Orthorhombic SrCaSnO4 from first principles

SrCaSnO4 was derived from Ca2SnO4 (Pbam) by replacing 50% of the Ca by Sr in an ordered pattern.

How was it computed?
Structure relaxed by r2SCAN in our DFT code. Also run on that structure: G0W0@HSE06 (VASP). Relaxed separately: PBEsol (our DFT code).

Computing times, on virtual CPUs of a shared AMD EPYC server
Method | k-points | One run
r2SCAN (our DFT code) | 4×3×7 | 80 s on 1 CPU
PBEsol (our DFT code) | 4×3×7 | 50 s on 1 CPU
r2SCAN+D3(BJ)-ATM (our DFT code) | 4×3×7 | 34 s on 1 CPU
HISS (our DFT code) | 3×2×5 | 1.9 min on 1 CPU
HSE06 (our DFT code) | 3×2×5 | 2.1 min on 1 CPU
G0W0@HSE06 (VASP) | 2×1×4 | not given
evGW0@r2SCAN (VASP) | 2×1×4 | not given
One run is the wall time to compute the 14-atom cell from scratch, at fixed geometry with those k-points, plus any analysis of its bands, orbitals and charges, which differs between methods. Semilocal runs correct the energies, forces and stresses of HISS (our DFT code) and HSE06 (our DFT code) for a coarse k-mesh, and a single run's time leaves them out.

The G0W0@HSE06 gap is rough, as its basis and k-mesh aren't fully converged.

Where are the atoms?
The crystal is orthorhombic (Pmc21). Its primitive cell in POSCAR format:
SrCaSnO4
1.0
5.9253 0 0
0 9.9247 0
0 0 3.3143
O Sr Ca Sn
8 2 2 2
Direct
0.2168 0.0518 0
0.7762 0.9545 0
0.7238 0.4545 0
0.2832 0.5518 0
0.1155 0.8086 0.5
0.8527 0.1859 0.5
0.6473 0.6859 0.5
0.3845 0.3086 0.5
0.0723 0.3188 0
0.4277 0.8188 0
0.9292 0.6806 0
0.5708 0.1806 0
0.9927 0.9997 0.5
0.5073 0.4997 0.5

What does the calculation predict?
Band gap (eV): r2SCAN gives 3.29, G0W0@HSE06 gives 5.01, PBEsol gives 2.67
Formation energy (eV/atom): r2SCAN gives −2.661, PBEsol gives −2.514
Volume per atom (Å³): r2SCAN gives 13.92, PBEsol gives 13.78
Mean static permittivity: r2SCAN gives 11.9, PBEsol gives 12.8
Bulk modulus (GPa): PBEsol gives 119

In r2SCAN the gap is nearly direct; the valence edge is mainly O p. The self-consistent evGW0@r2SCAN in the program VASP gives a band gap of 4.70 eV.

What is known of its stability?
At 0 K, r2SCAN finds no imaginary vibration at the zone centre. Its r2SCAN energy of mixing from Ca2SnO4 and Sr2SnO4 in the Pbam structure is +9 meV/atom.